Crystal record: BaAuSi2P3 (P21/m)

BaAuSi2P3 was modelled from BaCuSi2P3 (P21/m) by replacing Cu by Au.

How was it computed?
Structure relaxed by r2SCAN in our DFT code. Also run on that structure: the hybrid HSE06 (our DFT code). Relaxed separately: PBEsol (our DFT code) and the machine-learned potential MACE-MPA-0.

Computing times, on virtual CPUs of a shared AMD EPYC server
Method | k-points | One run
r2SCAN (our DFT code) | 6×3×4 | 90 s on 1 CPU
PBEsol (our DFT code) | 6×3×4 | 42 s on 1 CPU
MS2 (VASP) | 6×3×4 | not given
TASK (VASP) | 6×3×4 | not given
HSEsol (our DFT code) | 3×2×2 | 78 s on 1 CPU
HSE06 (our DFT code) | 3×2×2 | 75 s on 1 CPU
MACE-MPA-0 | n/a | under 1 s on 1 CPU
One run is the wall time to compute the 14-atom cell from scratch, at fixed geometry with those k-points, plus any analysis of its bands, orbitals and charges, which differs between methods.

The formation energy's elemental references include orthorhombic P.

Where are the atoms?
The crystal is monoclinic (P21/m). Its primitive cell in extended XYZ format, in Å:
14
Lattice="4.7216 0 -0.0953 0 10.4823 0 -2.4933 0 6.7248" pbc="T T T"
Si -0.227 0.601 3.479
Si 2.455 9.881 3.15
Si 2.455 5.843 3.15
Si -0.227 4.64 3.479
P 3.252 7.862 2.511
P -1.023 2.621 4.119
P 1.102 0.418 1.631
P 1.126 10.065 4.998
P 1.126 5.659 4.998
P 1.102 4.823 1.631
Au 0.282 7.862 4.389
Au 1.947 2.621 2.241
Ba 0.748 7.862 0.211
Ba 1.48 2.621 6.419

What does the calculation predict?
Property | Method and value
Band gap (eV) | r2SCAN gives 1.14, HSE06 gives 1.44, PBEsol gives 0.74
Formation energy (eV/atom) | r2SCAN gives −0.564, PBEsol gives −0.497, MACE-MPA-0 gives −0.434
Volume per atom (Å³) | r2SCAN gives 23.60, PBEsol gives 22.53, MACE-MPA-0 gives 23.98
Mean static permittivity | r2SCAN gives 15.0, PBEsol gives 17.7
Bulk modulus (GPa) | PBEsol gives 43, MACE-MPA-0 gives 36
Harmonic-mean electron mass (m_e) | r2SCAN gives 0.489, PBEsol gives 0.419

In r2SCAN the gap is indirect.

What is known of its stability?
At 0 K, r2SCAN finds no imaginary vibration at the zone centre.